Relaxed structures from a DFT study of Sn on Si's site in Si3N4 (P63/m)

They can include metastable forms and reference structures, such as a clean host or a free molecule. Learned potentials proposed many of the starting structures, and made any amorphous part.

A periodic cell (N96Si71Sn, charge -2), relaxed in r2SCAN:
168
Lattice="0 13.1731 0 11.4083 6.5866 0 -3.8028 6.5866 -11.6244" pbc="T T T"
N -2.157 8.644 -10.895
N 1.028 11.003 -10.899
N 3.788 10.968 -10.899
Si -2.273 11.615 -10.898
Si 5.362 11.669 -10.9
Si 2.419 12.024 -10.9
N -2.306 13.407 -10.901
N 5.004 13.385 -10.901
Sn 7.494 14.059 -10.899
N 1.318 15.121 -10.899
Si -0.247 15.86 -10.895
N -2.747 17.535 -10.897
N -0.004 17.569 -10.899
N 4.777 17.609 -10.902
N 7.612 17.652 -10.895
Si 1.584 18.244 -10.898
Si -1.374 18.622 -10.896
Si 6.268 18.552 -10.9
N 1.43 19.97 -10.897
N 5.201 21.747 -10.901
Si 3.618 22.425 -10.901
Si -2.418 14.321 -9.457
Si 4 17.094 -9.459
Si 7.81 23.669 -9.451
N -1.354 6.39 -9.43
Si -1.478 8.151 -9.445
N 0.101 8.806 -9.387
Si 0.22 10.525 -9.44
N -1.35 11.219 -9.438
N 6.216 11.217 -9.449
N 2.36 12.965 -9.438
Si 5.058 14.334 -9.394
Si 2.15 14.689 -9.441
N -1.036 15.374 -9.427
N 3.714 15.39 -9.434
N 2.406 17.793 -9.442
N 6.14 19.555 -9.438
Si 1.43 20.908 -9.437
Si 6.014 21.262 -9.447
N 2.834 21.907 -9.448
N 7.602 21.954 -9.439
N 6.495 15.198 -9.347
Si 7.378 15.807 -8.06
Si -1.385 5.437 -7.989
N -2.398 8.566 -8.013
Si 3.599 9.247 -7.989
N 1.021 11.008 -7.975
N 3.784 10.958 -7.993
Si -2.23 11.634 -8.015
Si 5.367 11.642 -7.989
Si 2.418 12.021 -7.981
N 5.073 13.335 -7.956
N -2.413 13.371 -8
N 1.343 15.131 -7.974
Si -0.229 15.854 -7.977
N 7.59 17.538 -7.98
N -0.009 17.566 -7.973
N 4.803 17.577 -7.996
Si 1.585 18.232 -7.986
Si 6.219 18.587 -8.013
N 1.428 19.956 -7.983
N 5.186 21.74 -7.988
N 8.611 24.181 -7.994
Si -1.6 8.108 -6.552
N -1.414 6.38 -6.533
Si 1.375 7.736 -6.535
N -0.002 8.779 -6.527
N 2.781 8.751 -6.539
Si 0.198 10.499 -6.539
Si 7.808 10.498 -6.541
N -1.386 11.199 -6.543
N 6.221 11.202 -6.54
N 2.374 12.967 -6.527
Si 5.178 14.321 -6.537
Si 2.201 14.692 -6.529
N -1.037 15.347 -6.531
N 6.597 15.318 -6.542
N 3.794 15.365 -6.534
Si 4.005 17.079 -6.546
N 2.417 17.778 -6.532
N 6.187 19.544 -6.547
Si 8.977 20.903 -6.549
Si 6.012 21.267 -6.544
N 7.599 21.954 -6.541
N -0.012 4.381 -5.084
Si 1.58 5.055 -5.078
Si -1.388 5.427 -5.082
N 1.402 6.783 -5.084
N 5.168 8.552 -5.094
Si 3.584 9.256 -5.089
N 1.008 10.996 -5.082
N 3.792 10.973 -5.091
N 8.613 10.998 -5.086
Si 5.384 11.653 -5.087
Si 2.409 12.017 -5.08
N 5.201 13.374 -5.078
N 1.367 15.143 -5.078
N 8.982 15.141 -5.09
Si -0.225 15.835 -5.07
Si 7.391 15.833 -5.101
N 4.81 17.577 -5.092
N 7.596 17.554 -5.084
Si 9.186 18.235 -5.095
Si 6.214 18.595 -5.097
N 8.998 19.957 -5.098
N 2.418 4.612 -3.629
N 6.178 6.377 -3.649
Si 1.37 7.73 -3.627
Si 6.003 8.1 -3.64
N -0.003 8.781 -3.633
N 2.767 8.761 -3.642
N 7.593 8.778 -3.644
Si 0.201 10.499 -3.629
Si 7.808 10.492 -3.631
N 6.218 11.189 -3.638
N 2.385 12.969 -3.632
N 9.992 12.959 -3.631
Si 5.182 14.327 -3.632
Si 2.199 14.698 -3.619
Si 9.816 14.684 -3.638
N -1.012 15.319 -3.627
N 6.589 15.337 -3.638
N 3.799 15.364 -3.642
Si 4.003 17.084 -3.635
N 10.025 17.791 -3.636
Si 8.979 20.907 -3.641
N -0.016 4.365 -2.19
Si 1.573 5.045 -2.159
Si 6.22 5.431 -2.194
N 1.401 6.784 -2.177
N 5.144 8.542 -2.197
Si 3.573 9.267 -2.192
N 1.006 11.008 -2.175
N 3.795 10.977 -2.2
N 8.606 10.994 -2.183
Si 5.387 11.649 -2.184
Si 2.418 12.023 -2.178
Si 10.023 12.003 -2.164
N 5.23 13.372 -2.184
N 1.401 15.149 -2.155
N 8.992 15.154 -2.192
Si 7.403 15.833 -2.19
N 7.586 17.544 -2.18
N 4.822 17.594 -2.198
Si 9.169 18.227 -2.188
N 8.875 19.921 -2.221
Si -0.23 2.635 -2.11
Si 8.86 7.747 -0.783
N 10.295 8.614 -0.822
N 3.902 15.392 -0.782
Si 4.022 3.938 -0.733
N 2.451 4.633 -0.734
N 6.163 6.378 -0.738
Si 1.384 7.736 -0.718
Si 5.953 8.1 -0.73
N -0.004 8.782 -0.735
N 2.768 8.789 -0.742
N 7.516 8.803 -0.745
Si 0.203 10.496 -0.718
Si 7.803 10.507 -0.719
N 6.208 11.205 -0.731
N 2.448 12.976 -0.739
N 9.944 12.969 -0.738
Si 5.233 14.323 -0.733
Si 2.323 14.738 -0.722
Si 9.817 14.676 -0.732
N 6.637 15.321 -0.728
N 10.019 17.804 -0.726

A periodic cell (N96Si71Sn, charge -4), relaxed in r2SCAN:
168
Lattice="0 13.1731 0 11.4083 6.5866 0 -3.8028 6.5866 -11.6244" pbc="T T T"
Si -0.072 15.836 -11.115
Sn 7.462 14.065 -10.957
N -2.17 8.644 -10.891
N 1.029 11.026 -10.893
N 3.778 10.994 -10.902
Si -2.284 11.624 -10.902
Si 5.354 11.687 -10.904
Si 2.412 12.085 -10.913
N -2.361 13.396 -10.9
N 4.983 13.404 -10.901
N -2.763 17.558 -10.903
N 0.023 17.589 -10.886
N 4.787 17.595 -10.895
N 7.61 17.629 -10.918
Si 1.591 18.272 -10.899
Si 6.27 18.537 -10.909
Si -1.355 18.599 -10.896
N 1.428 20.002 -10.886
N 5.162 21.736 -10.9
Si 3.598 22.456 -10.891
N 1.34 14.977 -10.689
N 6.219 11.222 -9.455
Si -2.363 14.359 -9.482
N -1.001 15.4 -9.486
Si 4.001 17.086 -9.457
N 6.147 19.545 -9.455
Si 6.024 21.254 -9.472
N 7.606 21.954 -9.455
Si 7.818 23.667 -9.463
N -1.362 6.39 -9.432
Si -1.487 8.145 -9.448
N 0.089 8.815 -9.381
N 2.821 8.759 -9.433
Si 0.225 10.536 -9.439
N -1.348 11.225 -9.446
N 2.435 12.922 -9.38
Si 5.074 14.33 -9.387
N 6.519 15.18 -9.35
N 3.741 15.385 -9.372
N 2.424 17.816 -9.44
Si 1.424 20.927 -9.425
Si 2.196 14.63 -9.327
Si 7.391 15.801 -8.064
Si -1.371 5.427 -7.999
N -2.391 8.559 -8.006
Si 3.611 9.231 -7.969
N 3.812 10.934 -7.959
N 1.03 11.001 -7.964
Si -2.219 11.645 -8.023
Si 5.383 11.636 -7.984
Si 2.446 11.987 -7.95
N -2.385 13.379 -8.015
Si -0.216 15.839 -8.033
N 7.603 17.532 -7.996
N 0.006 17.563 -7.972
N 4.813 17.571 -7.993
Si 1.59 18.239 -7.988
Si 6.23 18.578 -8.032
N 1.431 19.968 -7.975
N 5.194 21.718 -8.019
N 8.614 24.187 -8.001
N 5.095 13.329 -7.947
N 1.361 15.119 -7.9
N 6.213 19.526 -6.57
Si 9.004 20.909 -6.569
Si 6.03 21.252 -6.59
N 7.616 21.945 -6.571
N -1.404 6.374 -6.54
Si 1.392 7.742 -6.516
Si -1.588 8.101 -6.549
N 2.797 8.748 -6.518
N 0.005 8.777 -6.518
Si 0.208 10.496 -6.53
Si 7.821 10.49 -6.549
N -1.375 11.198 -6.55
N 6.239 11.203 -6.535
N 2.4 12.948 -6.498
Si 5.188 14.314 -6.532
Si 2.213 14.674 -6.483
N 6.608 15.309 -6.546
N -1.018 15.359 -6.546
N 3.805 15.357 -6.507
Si 4.008 17.073 -6.545
N 2.428 17.789 -6.53
N 5.195 8.54 -5.169
N 0 4.387 -5.087
Si 1.588 5.074 -5.075
Si -1.381 5.426 -5.085
N 1.408 6.796 -5.067
N 1.007 10.999 -5.07
N 3.809 10.962 -5.078
N 8.624 10.995 -5.095
Si 5.393 11.644 -5.078
Si 2.427 11.999 -5.054
N 5.21 13.372 -5.07
N 8.989 15.125 -5.089
Si -0.212 15.839 -5.082
Si 7.404 15.821 -5.106
N 7.621 17.531 -5.112
N 4.819 17.569 -5.097
Si 9.2 18.233 -5.099
Si 6.24 18.564 -5.123
N 9.027 19.955 -5.116
Si 3.601 9.23 -5.026
N 1.374 15.137 -5.05
Si 6.055 8.042 -3.756
N 7.625 8.774 -3.707
N 6.25 19.505 -3.703
Si 8.996 20.904 -3.654
N 2.421 4.622 -3.627
Si 1.427 7.769 -3.599
N 0.001 8.782 -3.624
N 2.804 8.777 -3.584
Si 0.207 10.497 -3.612
Si 7.814 10.484 -3.637
N 6.241 11.212 -3.632
N 2.388 12.965 -3.615
N 9.986 12.956 -3.635
Si 5.175 14.341 -3.633
Si 2.193 14.691 -3.589
Si 9.825 14.681 -3.633
N -0.999 15.315 -3.642
N 3.79 15.374 -3.63
N 6.578 15.358 -3.647
Si 4.007 17.096 -3.631
N 10.023 17.795 -3.63
N 5.182 8.411 -2.411
N -0.021 4.361 -2.197
Si 1.564 5.055 -2.159
Si 6.215 5.492 -2.175
N 1.343 6.775 -2.178
N 0.995 11.027 -2.165
N 3.822 11.001 -2.201
N 8.613 10.984 -2.192
Si 5.393 11.677 -2.177
Si 2.438 12.002 -2.163
Si 10.019 11.999 -2.172
N 5.233 13.404 -2.186
N 8.954 15.146 -2.208
Si 7.383 15.863 -2.192
N 4.825 17.617 -2.201
N 7.577 17.568 -2.173
Si 9.159 18.247 -2.183
N 8.857 19.94 -2.225
Si -0.257 2.637 -2.111
N 1.381 15.144 -2.133
Si 3.769 9.252 -1.942
Si 8.753 7.785 -0.786
N 10.22 8.64 -0.843
N 3.895 15.413 -0.777
Si 4.024 3.965 -0.732
N 2.446 4.642 -0.736
N 6.119 6.451 -0.736
Si 1.293 7.731 -0.717
Si 5.716 8.308 -0.733
N -0.091 8.781 -0.735
N 2.586 8.806 -0.742
N 7.419 8.856 -0.745
Si 0.197 10.486 -0.718
Si 7.793 10.523 -0.72
N 6.253 11.313 -0.728
N 2.455 12.98 -0.729
N 9.921 12.961 -0.743
Si 5.227 14.344 -0.727
Si 2.322 14.736 -0.71
Si 9.756 14.669 -0.739
N 6.622 15.351 -0.725
N 10.01 17.814 -0.726

A periodic cell (N96Si71Sn, charge -1, atomic moments summing to 0.6 μB), relaxed in r2SCAN:
168
Lattice="0 13.1731 0 11.4083 6.5866 0 -3.8028 6.5866 -11.6244" pbc="T T T"
N -2.001 8.703 -10.901
N 1.038 10.987 -10.898
N 3.826 10.991 -10.894
Si -2.21 11.636 -10.901
Si 5.407 11.701 -10.897
Si 2.432 12.013 -10.9
N -2.361 13.387 -10.905
N 5.169 13.427 -10.898
N 1.315 15.117 -10.904
Sn 7.381 15.484 -10.895
Si -0.237 15.871 -10.909
N -2.777 17.605 -10.897
N 0.001 17.582 -10.902
N 4.821 17.577 -10.9
N 7.626 17.598 -10.896
Si 1.598 18.244 -10.896
Si -1.374 18.634 -10.899
Si 6.253 18.581 -10.897
N 1.437 19.972 -10.89
N 5.218 21.742 -10.891
Si 3.641 22.444 -10.886
Si -2.414 14.331 -9.457
Si 2.155 14.681 -9.456
N -1.032 15.377 -9.453
N 3.717 15.372 -9.45
N -1.38 6.39 -9.431
Si -1.47 8.124 -9.416
Si 0.235 10.51 -9.433
N -1.344 11.221 -9.438
N 6.239 11.234 -9.441
N 2.387 12.96 -9.447
Si 5.077 14.324 -9.373
Si 4.017 17.076 -9.446
N 2.425 17.787 -9.445
N 6.197 19.554 -9.443
Si 1.449 20.91 -9.428
Si 6.034 21.274 -9.438
N 2.847 21.919 -9.444
N 7.618 21.967 -9.443
Si 7.82 23.687 -9.446
N 0.112 8.793 -9.347
N 6.333 15.423 -9.132
Si -1.375 5.436 -7.987
N -2.414 8.568 -7.995
Si 3.614 9.251 -7.985
N 1.033 11.013 -7.976
N 3.804 10.962 -7.989
Si 5.388 11.641 -7.98
Si -2.202 11.653 -7.996
Si 2.435 12.02 -7.987
N -2.388 13.381 -8.006
N 1.355 15.13 -7.992
Si -0.215 15.858 -8.008
N 0.005 17.57 -7.991
N 4.796 17.625 -7.989
N 7.613 17.568 -7.951
Si 1.602 18.233 -7.989
Si 6.226 18.605 -7.992
N 1.446 19.956 -7.98
N 5.201 21.735 -7.984
N 8.626 24.182 -7.989
N 5.13 13.34 -7.943
Si 7.379 15.852 -7.902
Si 2.229 14.698 -6.553
N -1.023 15.353 -6.57
N 3.822 15.376 -6.553
Si 8.99 20.913 -6.556
N -1.402 6.387 -6.534
Si 1.391 7.74 -6.535
Si -1.588 8.113 -6.533
N 0.01 8.781 -6.519
N 2.796 8.757 -6.538
Si 0.218 10.5 -6.536
Si 7.822 10.503 -6.537
N -1.365 11.205 -6.539
N 6.235 11.201 -6.531
N 2.403 12.973 -6.538
Si 5.194 14.324 -6.515
Si 4.02 17.094 -6.542
N 2.428 17.777 -6.534
N 6.206 19.556 -6.535
Si 6.027 21.277 -6.534
N 7.615 21.96 -6.536
N 6.613 15.319 -6.446
N 0.003 4.39 -5.102
Si 1.595 5.063 -5.087
Si -1.375 5.434 -5.084
N 1.418 6.789 -5.085
N 5.185 8.559 -5.086
Si 3.599 9.261 -5.088
N 1.027 11.002 -5.084
N 3.803 10.977 -5.092
N 8.625 11.009 -5.085
Si 5.394 11.652 -5.08
Si 2.427 12.024 -5.088
N 5.213 13.372 -5.062
N 1.392 15.149 -5.107
N 9.003 15.15 -5.067
Si -0.196 15.844 -5.138
N 4.828 17.589 -5.09
N 7.613 17.561 -5.061
Si 9.203 18.24 -5.091
Si 6.233 18.605 -5.086
N 9.011 19.961 -5.11
Si 7.415 15.843 -5.03
N -1.001 15.327 -3.722
N 3.812 15.369 -3.65
Si 8.991 20.913 -3.659
N 2.438 4.616 -3.64
N 6.203 6.385 -3.638
Si 1.389 7.739 -3.633
Si 6.019 8.108 -3.632
N 0.017 8.786 -3.627
N 2.782 8.768 -3.643
N 7.612 8.788 -3.635
Si 0.22 10.503 -3.633
Si 7.817 10.507 -3.632
N 6.226 11.188 -3.635
N 2.399 12.974 -3.637
N 10.01 12.969 -3.632
Si 5.193 14.326 -3.617
Si 2.214 14.701 -3.642
Si 9.84 14.691 -3.624
N 6.603 15.336 -3.594
Si 4.024 17.087 -3.638
N 10.043 17.789 -3.637
Si -0.228 2.679 -2.266
N 0.009 4.395 -2.217
Si 1.603 5.065 -2.182
Si 6.239 5.432 -2.189
N 1.419 6.794 -2.182
N 5.152 8.543 -2.192
Si 3.583 9.271 -2.192
N 1.022 11.007 -2.18
N 3.807 10.983 -2.193
N 8.599 11.037 -2.186
Si 5.403 11.647 -2.178
Si 2.426 12.023 -2.186
Si 10.03 12.017 -2.175
N 5.245 13.368 -2.174
N 1.387 15.155 -2.181
N 9.009 15.15 -2.175
Si 7.42 15.836 -2.157
N 7.609 17.547 -2.171
N 4.836 17.6 -2.196
Si 9.192 18.23 -2.19
N 8.929 19.928 -2.232
N 10.143 8.828 -1.031
Si 8.88 7.736 -0.8
Si 2.333 14.712 -0.762
N 3.917 15.38 -0.823
Si 4.038 3.924 -0.74
N 2.459 4.634 -0.739
N 6.189 6.374 -0.73
Si 1.389 7.743 -0.729
Si 5.957 8.094 -0.727
N 0.013 8.794 -0.725
N 2.77 8.789 -0.742
N 7.521 8.785 -0.732
Si 0.214 10.514 -0.723
Si 7.817 10.489 -0.729
N 6.227 11.2 -0.723
N 2.423 12.977 -0.742
N 10 12.968 -0.725
Si 5.253 14.323 -0.726
Si 9.838 14.688 -0.721
N 6.651 15.331 -0.702
N 10.042 17.821 -0.728

A periodic cell (N48Si35Sn, charge -4), relaxed in r2SCAN:
84
Lattice="3.8028 -6.5866 5.8122 -7.6055 0 5.8122 -3.8028 -6.5866 -5.8122" pbc="T T T"
N -2.827 -8.572 -2.271
N -2.408 -4.587 -2.213
N -6.303 -6.448 -2.113
N -1.578 -10.471 -1.049
Si -3.175 -9.502 -0.788
N -5.122 -8.624 -0.732
N -8.996 -6.767 -0.737
N -1.434 -6.753 -0.731
Si -6.194 -5.446 -0.723
Si -1.602 -5.054 -0.746
N -4.779 -4.453 -0.736
N -1.41 -1.974 -0.7
N -7.576 -8.756 0.69
N -2.779 -8.726 0.741
N 0.039 -8.631 0.729
Si -5.945 -8.122 0.678
Si -1.321 -7.761 0.735
Si -8.956 -7.71 0.732
N -6.158 -6.378 0.737
N -2.406 -4.595 0.728
Si -4.006 -3.939 0.705
N -3.853 -2.231 0.721
Sn -0.137 -12.539 0.806
Si -2.28 -1.537 0.77
Si -3.586 -9.259 2.149
Si -9.134 -5.024 2.148
Si -5.503 -11.634 2.214
N -3.919 -10.962 2.233
N -5.164 -8.528 2.179
N -1.448 -6.757 2.195
N -8.829 -6.745 2.172
Si -6.2 -5.433 2.186
Si 1.426 -5.393 2.205
Si -1.569 -5.046 2.194
N -7.535 -4.358 2.221
N -4.789 -4.431 2.169
N 0.021 -4.357 2.203
Si -7.391 -2.648 2.186
Si 0.205 -2.622 2.167
N -1.441 -2.064 2.186
Si -2.572 -12.04 2.265
N -1.172 -11.112 2.264
Si -0.248 -10.537 3.533
N -2.783 -8.761 3.616
N -0.018 -8.803 3.637
N -7.575 -8.686 3.585
Si -5.986 -8.073 3.634
Si 1.57 -8.107 3.618
Si -8.965 -7.667 3.615
Si -1.384 -7.742 3.615
N 1.404 -6.398 3.611
N -2.431 -4.614 3.644
Si -4.002 -3.906 3.617
N -3.817 -2.2 3.605
Si -5.182 -1.145 3.644
N -6.319 -11.168 3.687
Si -7.916 -10.36 3.677
N -6.145 -6.346 3.652
N -6.594 -2.155 3.652
Si -2.186 -1.571 3.687
Si -5.356 -11.591 5.097
N -3.744 -10.96 5.052
Si -3.581 -9.241 5.074
N -5.137 -8.51 5.078
N -1.478 -6.812 5.081
Si -6.202 -5.403 5.106
Si 1.554 -5.427 5.119
Si -1.594 -5.073 5.106
N -0.025 -4.502 5.139
N -7.608 -4.378 5.088
N -4.822 -4.364 5.058
Si -7.407 -2.663 5.098
N -6.048 -11.135 6.532
N -2.782 -8.761 6.542
Si -6.051 -8.092 6.54
Si -1.387 -7.727 6.541
N -6.077 -6.308 6.549
N -2.481 -4.639 6.539
Si -4.025 -3.873 6.523
N -6.521 -2.24 6.521
N 1.11 -6.45 6.653
N -5.15 -8.534 8
N -1.493 -6.783 8.01
N -4.8 -4.347 7.968

A periodic cell (N96Si71Sn, charge -4), relaxed in r2SCAN:
168
Lattice="0 13.1731 0 11.4083 6.5866 0 -3.8028 6.5866 -11.6244" pbc="T T T"
Si 1.655 18.202 -10.961
N -2.242 8.601 -10.901
N 3.759 10.924 -10.892
N 1.022 10.973 -10.895
Si -2.254 11.638 -10.908
Si 2.415 12.012 -10.893
N -2.281 13.426 -10.901
Sn 7.463 13.799 -10.852
N 1.315 15.1 -10.89
Si -0.229 15.865 -10.9
N -2.715 17.488 -10.894
N 0.024 17.565 -10.905
N 4.817 17.615 -10.889
N 7.639 17.683 -10.912
Si -1.352 18.612 -10.887
Si 6.281 18.56 -10.901
N 1.436 19.95 -10.913
N 5.187 21.733 -10.899
Si 3.593 22.393 -10.901
Si 5.33 11.627 -10.849
N 4.91 13.291 -10.775
Si -1.538 8.11 -9.471
Si -2.41 14.326 -9.453
Si 4.015 17.085 -9.484
Si 1.39 20.884 -9.452
Si 7.808 23.668 -9.451
N 0.058 8.785 -9.398
Si 0.207 10.499 -9.441
N 6.175 11.105 -9.413
N -1.349 11.226 -9.44
N 2.322 12.951 -9.426
Si 5.047 14.308 -9.371
Si 2.154 14.681 -9.443
N 6.452 15.218 -9.371
N -1.029 15.376 -9.429
N 3.71 15.382 -9.396
N 2.421 17.792 -9.449
N -1.241 19.545 -9.42
N 6.155 19.563 -9.433
Si 6.012 21.266 -9.441
N 2.808 21.882 -9.444
N 7.605 21.946 -9.435
Si 7.353 15.797 -8.093
Si -1.358 5.43 -7.997
N -2.42 8.553 -8.021
Si 3.585 9.241 -7.996
N 1.009 10.987 -7.97
N 3.764 10.953 -7.988
Si -2.237 11.629 -8.017
Si 5.353 11.626 -7.979
Si 2.397 12.013 -7.979
N -2.401 13.372 -7.99
N 1.344 15.124 -7.971
Si -0.221 15.848 -7.986
N 7.584 17.534 -7.984
N 0.01 17.551 -7.967
N 4.802 17.586 -7.996
Si 1.599 18.232 -8.005
Si 6.217 18.587 -8.015
N 1.431 19.957 -7.979
N 5.172 21.729 -7.979
N 8.62 24.188 -8.002
N 5.075 13.32 -7.92
N -1.406 6.391 -6.552
Si -1.613 8.116 -6.567
Si 7.804 10.511 -6.553
Si 4.012 17.082 -6.552
Si 1.372 7.74 -6.54
N -0.009 8.781 -6.526
N 2.781 8.752 -6.535
Si 0.187 10.5 -6.533
N -1.392 11.212 -6.535
N 6.209 11.194 -6.531
N 2.36 12.969 -6.526
Si 5.184 14.321 -6.528
Si 2.209 14.696 -6.531
N 6.594 15.324 -6.541
N -1.035 15.355 -6.544
N 3.8 15.367 -6.52
N 2.427 17.788 -6.537
N 6.189 19.547 -6.541
Si 8.979 20.912 -6.539
Si 6.011 21.271 -6.538
N 7.598 21.962 -6.541
N -0.004 4.405 -5.118
Si 1.589 5.072 -5.088
Si -1.386 5.448 -5.101
N 1.412 6.801 -5.081
N 5.177 8.556 -5.082
Si 3.593 9.267 -5.09
N 0.997 11.008 -5.078
N 3.776 10.986 -5.1
N 8.605 11.032 -5.115
Si 5.37 11.659 -5.082
Si 2.398 12.03 -5.075
N 5.195 13.381 -5.067
N 1.371 15.157 -5.087
N 8.978 15.165 -5.103
Si 7.383 15.848 -5.107
Si -0.215 15.859 -5.099
N 4.819 17.579 -5.092
N 7.597 17.568 -5.074
Si 9.184 18.256 -5.079
Si 6.218 18.607 -5.087
N 9.012 19.982 -5.078
N 6.196 11.182 -3.659
N 10.019 13.017 -3.68
Si 9.821 14.724 -3.655
N -0.998 15.369 -3.676
N 2.438 4.64 -3.641
N 6.19 6.389 -3.638
Si 1.386 7.757 -3.629
Si 6.031 8.122 -3.619
N 0.008 8.802 -3.637
N 2.785 8.78 -3.642
N 7.617 8.813 -3.629
Si 0.2 10.516 -3.618
Si 7.803 10.545 -3.645
N 2.36 12.98 -3.623
Si 5.167 14.325 -3.618
Si 2.155 14.713 -3.599
N 6.579 15.35 -3.639
N 3.773 15.365 -3.626
Si 4.007 17.081 -3.637
N 10.02 17.781 -3.629
Si 9.011 20.943 -3.598
N 0.011 4.49 -2.276
N 8.563 11.172 -2.269
Si -0.306 2.801 -2.151
Si 1.602 5.097 -2.173
Si 6.22 5.437 -2.178
N 1.436 6.827 -2.181
N 5.166 8.539 -2.18
Si 3.603 9.277 -2.184
N 1.005 11.017 -2.167
N 3.808 10.986 -2.208
Si 2.431 12.023 -2.169
Si 10.016 12.083 -2.207
N 5.225 13.361 -2.187
N 8.99 15.17 -2.2
Si 7.398 15.85 -2.187
N 4.835 17.573 -2.203
N 7.6 17.564 -2.176
Si 9.192 18.255 -2.162
N 9.015 19.948 -2.196
Si 5.445 11.619 -2.142
N 1.31 15.183 -2.147
N 9.835 9.278 -1.062
Si 8.249 10.235 -0.786
N 3.856 15.376 -0.787
Si 4.02 3.921 -0.736
N 2.466 4.653 -0.747
N 6.125 6.353 -0.726
Si 9.168 7.739 -0.682
Si 1.401 7.76 -0.715
Si 6.009 8.095 -0.707
N 7.584 8.657 -0.669
N -0.004 8.784 -0.737
N 2.78 8.804 -0.746
Si 0.204 10.496 -0.707
N 6.276 11.127 -0.747
N 2.425 12.976 -0.733
N 9.972 12.993 -0.743
Si 5.204 14.308 -0.737
Si 2.245 14.742 -0.719
Si 9.814 14.686 -0.733
N 6.614 15.316 -0.739
N 10.008 17.775 -0.691

A periodic cell (N48Si35Sn, charge -4), relaxed in r2SCAN:
84
Lattice="3.8028 -6.5866 5.8122 -7.6055 0 5.8122 -3.8028 -6.5866 -5.8122" pbc="T T T"
N -2.33 -4.587 -2.152
N -2.713 -8.725 -2.141
Si -5.971 -8.095 -2.148
N -6.263 -6.405 -2.117
Si -3.982 -4.046 -2.136
Si -3.535 -9.263 -0.702
N -5.104 -8.5 -0.697
N -8.966 -6.744 -0.74
N -1.393 -6.723 -0.726
Si -6.197 -5.426 -0.691
Si -1.507 -5.008 -0.711
N -1.363 -1.967 -0.705
N -4.728 -4.536 -0.643
Sn -0.529 -10.537 0.296
N -7.523 -8.667 0.639
N -2.73 -8.719 0.735
Si -8.934 -7.67 0.725
N -2.332 -4.522 0.748
N -3.808 -2.224 0.744
N 0.025 -8.544 0.824
Si -5.936 -8.045 0.763
Si -1.37 -7.624 0.757
N -6.178 -6.336 0.797
Si -3.964 -3.935 0.753
Si -2.207 -1.565 0.768
Si -2.393 -12.043 2.197
Si -5.323 -11.6 2.166
N -3.734 -10.938 2.165
Si -3.488 -9.213 2.23
N -5.078 -8.479 2.207
N -8.983 -6.752 2.19
N -1.544 -6.706 2.18
Si -6.187 -5.39 2.248
Si -9.17 -5.029 2.166
Si -1.502 -5 2.207
N -7.559 -4.353 2.237
N -4.761 -4.411 2.207
N 0.097 -4.372 2.243
Si 0.312 -2.674 2.207
Si -7.382 -2.637 2.217
N -1.317 -1.98 2.218
N -0.963 -11.221 2.369
Si 1.572 -5.412 2.442
N -7.515 -8.668 3.515
N -6.096 -11.127 3.592
Si -7.791 -10.566 3.635
Si -8.898 -7.703 3.639
N -2.374 -4.544 3.648
Si -3.958 -3.879 3.633
N -3.765 -2.172 3.604
Si -5.138 -1.11 3.639
N -0.015 -8.957 3.697
N -2.677 -8.699 3.66
Si 1.506 -8.177 3.667
Si -5.961 -8.053 3.663
Si -1.085 -7.59 3.651
N 0.659 -6.664 3.667
N -6.111 -6.309 3.716
N -6.544 -2.138 3.657
Si -5.33 -11.582 5.075
N -3.718 -10.923 5.086
Si -3.521 -9.194 5.079
N -5.122 -8.499 5.127
Si 1.397 -5.502 5.117
Si -1.57 -5.037 5.108
N 0.001 -4.37 5.086
N -7.519 -4.341 5.147
N -4.747 -4.325 5.077
Si -7.361 -2.615 5.112
N -1.506 -6.758 5.162
Si -6.114 -5.371 5.194
N -6.106 -11.201 6.523
N -2.383 -4.535 6.548
Si -3.951 -3.784 6.517
N -6.56 -2.077 6.545
N -2.757 -8.755 6.585
Si -5.984 -8.018 6.592
Si -1.366 -7.723 6.562
N 1.295 -6.486 6.611
N -6.002 -6.286 6.648
N -4.846 -4.09 7.862
N -1.39 -6.759 8
N -5.149 -8.513 8.052
N -4.98 -5.502 9.687
